Relaxed structures: WMo

One point defect at a time was put into WMo: W-on-Mo antisite (14-fold site); Mo vacancy (12-fold site). The perfect cell has 32 atoms. Its lattice was held, and the atoms relaxed.

WMo (R3), relaxed in r2SCAN:
{"group": "R3", "cell": {"a": 7.13, "c": 8.728}, "sites": [["Mo", "3a", 0, 0, 0.5005], ["Mo", "9b", 0.0001, 0.251, 0.75], ["W", "3a", 0, 0, 0.9994], ["W", "9b", 0, 0.751, 0.25]]}

WMo (R3), relaxed in PBEsol:
{"group": "R3", "cell": {"a": 7.092, "c": 8.683}, "sites": [["Mo", "3a", 0, 0, 0.4993], ["Mo", "9b", 0.0824, 0.4157, 0.9167], ["W", "3a", 0, 0, 0.0008], ["W", "9b", 0.0843, 0.6668, 0.4166]]}

WMo (R3), relaxed in r2SCAN+SOC:
{"group": "R3", "cell": {"a": 7.131, "c": 8.73}, "sites": [["Mo", "3a", 0, 0, 0.4994], ["Mo", "9b", 0.0823, 0.4157, 0.9166], ["W", "3a", 0, 0, 0.0007], ["W", "9b", 0.0001, 0.7511, 0.75]]}

A neutral W-on-Mo antisite (14-fold site) in WMo (R3), 32-atom cell, relaxed in r2SCAN:
32
Lattice="0 0 -8.7276 0 8.2332 2.9092 7.1302 -4.1166 2.9092" pbc="T T T"
W 0.001 0 -8.724
Mo 1.785 -0.001 -6.547
W 3.565 2.057 -5.812
W 4.453 -0.521 -5.091
W 0.888 2.578 -5.092
W 0.897 5.649 -5.099
Mo 0 0.001 -4.366
Mo 6.236 -2.572 -3.636
Mo 2.672 0.508 -3.638
Mo 5.356 2.06 -3.633
Mo 2.671 3.607 -3.637
W 3.565 -2.057 -2.905
W 0.001 4.115 -2.904
W 5.356 0.003 -2.179
W 0.888 1.538 -2.182
W 4.455 4.633 -2.18
W 1.785 6.175 -2.184
Mo 3.563 2.058 -1.459
Mo 5.354 -2.057 -0.727
Mo 2.671 -0.509 -0.728
W 6.236 2.567 -0.728
Mo 1.789 4.118 -0.728
W 4.455 0.524 0.724
W 1.789 2.058 0.728
W 4.443 3.602 0.736
W 0.888 6.695 0.726
Mo 3.567 -2.058 1.451
Mo 6.235 -1.549 2.183
Mo 6.236 1.552 2.178
Mo 2.67 4.625 2.182
W 5.354 4.117 3.637
Mo 7.129 -0.001 4.358

A neutral W-on-Mo antisite (14-fold site) in WMo (R3), 32-atom cell, relaxed in PBEsol:
32
Lattice="0 0 -8.6828 0 8.1896 2.8943 7.0924 -4.0948 2.8943" pbc="T T T"
W 0.002 0.001 -8.678
Mo 1.776 -0.001 -6.513
W 3.546 2.046 -5.78
W 4.43 -0.518 -5.066
W 0.883 2.564 -5.066
W 0.894 5.619 -5.074
Mo 0 0.002 -4.345
Mo 6.203 -2.557 -3.617
Mo 2.658 0.505 -3.619
Mo 5.327 2.049 -3.615
Mo 2.657 3.588 -3.618
W 3.546 -2.046 -2.888
W 0.001 4.093 -2.887
W 5.327 0.003 -2.169
W 0.884 1.53 -2.171
W 4.43 4.608 -2.169
W 1.776 6.143 -2.173
Mo 3.544 2.047 -1.453
Mo 5.326 -2.046 -0.723
Mo 2.657 -0.506 -0.724
W 6.203 2.554 -0.724
Mo 1.779 4.096 -0.724
W 4.43 0.52 0.721
W 1.779 2.048 0.724
W 4.42 3.583 0.732
W 0.883 6.659 0.722
Mo 3.548 -2.047 1.443
Mo 6.202 -1.541 2.172
Mo 6.203 1.543 2.168
Mo 2.656 4.601 2.171
W 5.326 4.096 3.618
Mo 7.091 -0.001 4.334

A neutral Mo vacancy (12-fold site) in WMo (R3), 32-atom cell, relaxed in r2SCAN:
{"group": "R3", "cell": {"a": 14.26, "c": 8.728}, "sites": [["Mo", "9b", 0.0006, 0.3744, 0.7502], ["Mo", "9b", 0.0416, 0.8333, 0.0826], ["Mo", "9b", 0.1238, 0.1226, 0.7466], ["Mo", "9b", 0.1667, 0.3335, 0.8338], ["Mo", "9b", 0.1688, 0.7064, 0.0862], ["W", "3a", 0, 0, 0.9994], ["W", "9b", 0, 0.4999, 0.9993], ["W", "9b", 0.0014, 0.1224, 0.2542], ["W", "9b", 0.0407, 0.2054, 0.5803], ["W", "9b", 0.042, 0.7084, 0.5831], ["W", "9b", 0.1668, 0.4576, 0.5838]]}

A neutral Mo vacancy (12-fold site) in WMo (R3), 32-atom cell, relaxed in PBEsol:
{"group": "R3", "cell": {"a": 14.185, "c": 8.683}, "sites": [["Mo", "9b", 0.0002, 0.5, 0.4994], ["Mo", "9b", 0.0012, 0.8774, 0.2534], ["Mo", "9b", 0.0398, 0.8355, 0.5806], ["Mo", "9b", 0.041, 0.3337, 0.583], ["Mo", "9b", 0.1668, 0.7083, 0.584], ["W", "3a", 0, 0, 0.0008], ["W", "9b", 0.0002, 0.6249, 0.7504], ["W", "9b", 0.0425, 0.209, 0.083], ["W", "9b", 0.1224, 0.0013, 0.7457], ["W", "9b", 0.1666, 0.3334, 0.3342], ["W", "9b", 0.1688, 0.4615, 0.0864]]}

A neutral Mo vacancy (12-fold site) in WMo (R3), 32-atom cell, relaxed in r2SCAN+SOC:
{"group": "R3", "cell": {"a": 14.261, "c": 8.73}, "sites": [["Mo", "9b", 0.0005, 0.3744, 0.7502], ["Mo", "9b", 0.0415, 0.8333, 0.0826], ["Mo", "9b", 0.1238, 0.1226, 0.7467], ["Mo", "9b", 0.1667, 0.3335, 0.8338], ["Mo", "9b", 0.1687, 0.7065, 0.0861], ["W", "3a", 0, 0, 0.9995], ["W", "9b", 0, 0.4999, 0.9993], ["W", "9b", 0.0013, 0.1225, 0.254], ["W", "9b", 0.0408, 0.2056, 0.5804], ["W", "9b", 0.042, 0.7084, 0.583], ["W", "9b", 0.1668, 0.4576, 0.5838]]}
